Relaxed structures: ZrTeHI

Sheets with different numbers of (0001) layers were taken from layered ZrTeHI, stacked as in the bulk. Indices refer to the conventional cell of the ordered crystal (R3m). Each sheet stands free in vacuum, and its atoms and in-plane lattice relaxed.

ZrTeHI (R3m), relaxed in LDA (CP2K):
{"group": "R3m", "cell": {"a": 3.704, "c": 22.014}, "sites": [["H", "3a", 0, 0, 0.3346], ["I", "3a", 0, 0, 0.7599], ["Te", "3a", 0, 0, 0.5796], ["Zr", "3a", 0, 0, 0.0003]]}

A sheet of ZrTeHI (R3m), 1 layer, relaxed in r2SCAN+D3(BJ) (our DFT code):
4
Lattice="3.7682 0 0 -1.8841 3.2633 0 0 0 17.0767" pbc="T T F"
Te 0 2.176 6.526
Zr 0 0 8.452
H 1.884 1.088 8.52
I 0 2.176 10.555

A sheet of ZrTeHI (R3m), 1 layer, relaxed in rVV10 (our DFT code):
4
Lattice="3.803 0 0 -1.9015 3.2935 0 0 0 17.0767" pbc="T T F"
Te 0 2.196 6.492
Zr 0 0 8.453
H 1.902 1.098 8.519
I 0 2.196 10.589

A sheet of ZrTeHI (R3m), 1 layer, relaxed in LDA (CP2K):
4
Lattice="3.6983 0 0 -1.8492 3.2029 0 0 0 17.0767" pbc="T T F"
Te 0 2.135 6.546
Zr 0 0 8.468
H 1.849 1.068 8.505
I 0 2.135 10.534

A sheet of ZrTeHI (R3m), 2 layers, relaxed in r2SCAN+D3(BJ) (our DFT code):
8
Lattice="3.7663 0 0 -1.8832 3.2617 0 0 0 24.5696" pbc="T T F"
Te 0 2.174 6.498
Zr 0 0 8.423
H 1.883 1.087 8.492
I 0 2.174 10.524
Te 1.883 1.087 14.049
H 0 0 16.041
Zr 0 2.174 15.975
I 1.883 1.087 18.076

A sheet of ZrTeHI (R3m), 2 layers, relaxed in rVV10 (our DFT code):
8
Lattice="3.8043 0 0 -1.9022 3.2947 0 0 0 24.5696" pbc="T T F"
Te 0 2.196 6.461
Zr 0 0 8.421
H 1.902 1.098 8.488
I 0 2.196 10.556
Te 1.902 1.098 14.017
H 0 0 16.043
Zr 0 2.196 15.979
I 1.902 1.098 18.113

A sheet of ZrTeHI (R3m), 2 layers, relaxed in LDA (CP2K):
8
Lattice="3.7002 0 0 -1.8501 3.2045 0 0 0 24.5696" pbc="T T F"
Te 0 2.136 6.588
Zr 0 0 8.51
H 1.85 1.068 8.545
I 0 2.136 10.575
Te 1.85 1.068 13.998
Zr 0 2.136 15.921
H 0 0 15.955
I 1.85 1.068 17.985

A sheet of ZrTeHI (R3m), 4 layers, relaxed in r2SCAN+D3(BJ) (our DFT code):
16
Lattice="3.765 0 0 -1.8825 3.2606 0 0 0 39.5553" pbc="T T F"
Te 0 2.174 6.464
Zr 0 0 8.392
H 1.883 1.087 8.45
I 0 2.174 10.484
Te 1.883 1.087 14.001
Zr 0 2.174 15.927
H 0 0 15.987
I 1.883 1.087 18.017
Te 0 0 21.537
Zr 1.883 1.087 23.464
H 0 2.174 23.524
I 0 0 25.554
Te 0 2.174 29.073
Zr 0 0 30.999
H 1.883 1.087 31.064
I 0 2.174 33.104

A sheet of ZrTeHI (R3m), 4 layers, relaxed in rVV10 (our DFT code):
16
Lattice="3.8052 0 0 -1.9026 3.2954 0 0 0 39.5553" pbc="T T F"
Te 0 2.197 6.427
Zr 0 0 8.388
H 1.903 1.098 8.445
I 0 2.197 10.515
Te 1.903 1.098 13.966
Zr 0 2.197 15.928
H 0 0 15.986
I 1.903 1.098 18.052
Te 0 0 21.502
Zr 1.903 1.098 23.464
H 0 2.197 23.522
I 0 0 25.589
Te 0 2.197 29.043
Zr 0 0 31.004
H 1.903 1.098 31.067
I 0 2.197 33.141

A sheet of ZrTeHI (R3m), 4 layers, relaxed in LDA (CP2K):
16
Lattice="3.7015 0 0 -1.8508 3.2056 0 0 0 39.5553" pbc="T T F"
Te 0 2.137 6.703
Zr 0 0 8.625
H 1.851 1.069 8.651
I 0 2.137 10.682
Te 1.851 1.069 14.089
H 0 0 16.04
Zr 0 2.137 16.012
I 1.851 1.069 18.067
Te 0 0 21.484
Zr 1.851 1.069 23.407
H 0 2.137 23.436
I 0 0 25.463
Te 0 2.137 28.879
Zr 0 0 30.801
H 1.851 1.069 30.835
I 0 2.137 32.868
